Computed properties of Sn3Te2I2 (C2/m)

Sn3Te2I2 was modelled from Pb3S2I2 (C2/m) by replacing Pb by Sn, then replacing S by Te.

Structure relaxed by r2SCAN+rVV10 in our DFT code. Also run on that structure: the hybrid HSE06 (our DFT code). Relaxed separately: rVV10 (our DFT code).

Computing times, on virtual CPUs of a shared Intel Xeon server
Method | k-points | One run
r2SCAN+rVV10 (our DFT code) | 7×7×3 | 2.3 min on 1 CPU
rVV10 (our DFT code) | 7×7×3 | 80 s on 1 CPU
r2SCAN (our DFT code) | 7×7×3 | 99 s on 1 CPU
SCAN+rVV10 (VASP) | 7×7×3 | not given
HSE06 (our DFT code) | 4×4×2 | 86 s on 2 CPUs
Hartree-Fock (our DFT code) | 4×4×2 | 5.9 min on 2 CPUs
One run is the wall time to compute the 7-atom cell from scratch, at fixed geometry with those k-points, plus any analysis of its bands, orbitals and charges, which differs between methods.

Spin-orbit coupling is left out of the properties listed below, though the crystal holds I and Te. The formation energy's elemental references include the I2 molecule.

The crystal is monoclinic (C2/m). Its primitive cell in POSCAR format:
Sn3Te2I2
1.0
7.4118 -2.241 0.1092
7.4118 2.241 0.1092
-1.2728 0 7.6872
Te I Sn
2 2 3
Direct
0.3728 0.3728 0.1224
0.6272 0.6272 0.8776
0.1136 0.1136 0.3735
0.8864 0.8864 0.6265
0 0 0
0.2561 0.2561 0.7746
0.7439 0.7439 0.2254

Property | Method and value
Band gap (eV) | r2SCAN+rVV10 gives 0.78, HSE06 gives 0.97, rVV10 gives 0.65
Formation energy (eV/atom) | r2SCAN+rVV10 gives −0.477, rVV10 gives −0.532
Volume per atom (Å³) | r2SCAN+rVV10 gives 36.57, rVV10 gives 38.02
Bulk modulus (GPa) | rVV10 gives 22
Harmonic-mean electron mass (m_e) | r2SCAN+rVV10 gives 0.225, rVV10 gives 0.198
Harmonic-mean hole mass (m_e) | r2SCAN+rVV10 gives 0.15, rVV10 gives 0.12

In r2SCAN+rVV10 the valence edge is mainly Te p and Sn s; the conduction edge is mainly Sn p. Hartree-Fock typically makes a semiconductor's gap 5.9 eV too wide. Hartree-Fock in our DFT code disagrees on the band gap, giving 4.94 eV.

At 0 K, r2SCAN+rVV10 finds no imaginary vibration at the zone centre.